Relaxed structures: Pt2Ni2GeSi3

Biaxial strain was applied to Pt2Ni2GeSi3 in the (010) plane. Positive strain is tensile. Indices refer to the conventional cell of the ordered crystal (Pm). The atoms and the rest of the lattice relaxed, so that the only stress is the imposed one.

Pt2Ni2GeSi3 (Pm), -0.8% biaxial strain in the (010) plane, relaxed in PBEsol (VASP):
{"group": "Pm", "cell": {"a": 5.356, "b": 3.551, "c": 5.755, "beta": 90.51}, "sites": [["Ge", "1a", 0.182, 0, 0.5872], ["Ni", "1a", 0.0018, 0, 0.1911], ["Ni", "1b", 0.5003, 0.5, 0.6927], ["Pt", "1a", 0.5136, 0, 0.3059], ["Pt", "1b", 0.9821, 0.5, 0.8241], ["Si", "1a", 0.6725, 0, 0.9086], ["Si", "1b", 0.3219, 0.5, 0.0815], ["Si", "1b", 0.8259, 0.5, 0.409]]}

Pt2Ni2GeSi3 (Pm), -1.6% biaxial strain in the (010) plane, relaxed in PBEsol (VASP):
{"group": "Pm", "cell": {"a": 5.313, "b": 3.585, "c": 5.708, "beta": 90.51}, "sites": [["Ge", "1a", 0.1812, 0, 0.59], ["Ni", "1a", 0.0026, 0, 0.1907], ["Ni", "1b", 0.4993, 0.5, 0.6921], ["Pt", "1a", 0.514, 0, 0.3063], ["Pt", "1b", 0.9817, 0.5, 0.8243], ["Si", "1a", 0.6718, 0, 0.9059], ["Si", "1b", 0.3227, 0.5, 0.0844], ["Si", "1b", 0.8267, 0.5, 0.4064]]}

Pt2Ni2GeSi3 (Pm), -2.4% biaxial strain in the (010) plane, relaxed in PBEsol (VASP):
{"group": "Pm", "cell": {"a": 5.27, "b": 3.62, "c": 5.662, "beta": 90.51}, "sites": [["Ge", "1a", 0.1805, 0, 0.5929], ["Ni", "1a", 0.0035, 0, 0.1903], ["Ni", "1b", 0.4982, 0.5, 0.6915], ["Pt", "1a", 0.5145, 0, 0.3066], ["Pt", "1b", 0.9813, 0.5, 0.8246], ["Si", "1a", 0.671, 0, 0.9031], ["Si", "1b", 0.3236, 0.5, 0.0873], ["Si", "1b", 0.8274, 0.5, 0.4037]]}

Pt2Ni2GeSi3 (Pm), -2.4% biaxial strain in the (010) plane, other dimensions held, relaxed in PBEsol (VASP):
{"group": "Pm", "cell": {"a": 5.27, "b": 3.517, "c": 5.662, "beta": 90.51}, "sites": [["Ge", "1a", 0.1801, 0, 0.5887], ["Ni", "1a", 0.0049, 0, 0.1896], ["Ni", "1b", 0.4973, 0.5, 0.6905], ["Pt", "1a", 0.5163, 0, 0.3088], ["Pt", "1b", 0.9796, 0.5, 0.8259], ["Si", "1a", 0.6679, 0, 0.9066], ["Si", "1b", 0.3236, 0.5, 0.0829], ["Si", "1b", 0.8303, 0.5, 0.407]]}
